Relaxed structures: GeSi4

The amount of Ga in GeSi4 was varied, by putting it in place of one Si atom (site 1 of 4) in cells of 30 and 10 atoms. In each cell the atoms and the lattice relaxed.

Ga substituting for Si (site 1 of 4) in GeSi4 (R-3m), 4.17% Ga, relaxed in PBEsol (GPAW):
30
Lattice="5.8283 3.3632 -0.0004 5.8291 -3.3648 -0.0009 -1.9412 1.1205 -15.872" pbc="T T T"
Si 3.925 0.018 -15.485
Si 7.774 -0.045 -15.486
Si 5.795 3.381 -15.485
Ge -0.013 0.008 -13.08
Ge 3.9 0.009 -13.081
Ge 7.771 -0.017 -13.081
Si 3.877 -2.238 -12.243
Si 1.944 1.109 -12.237
Si 5.839 1.126 -12.237
Si 3.882 -2.24 -9.893
Si 1.943 1.115 -9.885
Si 5.834 1.123 -9.885
Si 1.946 -1.123 -9.109
Si 5.827 -1.124 -9.124
Si 3.886 2.245 -9.124
Si 1.949 -1.125 -6.752
Si 5.825 -1.126 -6.764
Si 3.887 2.247 -6.763
Si 0.008 -0.005 -5.991
Si 3.889 0.009 -5.991
Si 7.765 -0.008 -5.991
Si -0.004 0.002 -3.639
Si 3.887 -0.005 -3.639
Si 7.776 0 -3.64
Ge 3.887 -2.244 -2.814
Ge 1.944 1.119 -2.789
Ge 5.83 1.12 -2.789
Ga 3.885 -2.242 -0.372
Si 1.942 1.122 -0.365
Si 5.828 1.122 -0.365

Ga substituting for Si (site 1 of 4) in GeSi4 (R-3m), 12.5% Ga, relaxed in PBEsol (GPAW):
10
Lattice="3.8777 0.003 -0.0012 1.9414 3.3567 -0.0012 -1.9447 -1.1228 16.1403" pbc="T T T"
Si 3.878 2.239 0.53
Ge 3.877 2.239 2.909
Si -0.003 -0.002 3.76
Si -0.002 -0.001 6.111
Si 1.937 1.118 6.88
Si 1.938 1.119 9.239
Si 3.877 2.238 10.009
Si 3.877 2.239 12.36
Ge -0.003 -0.002 13.22
Ga -0.003 -0.002 15.671
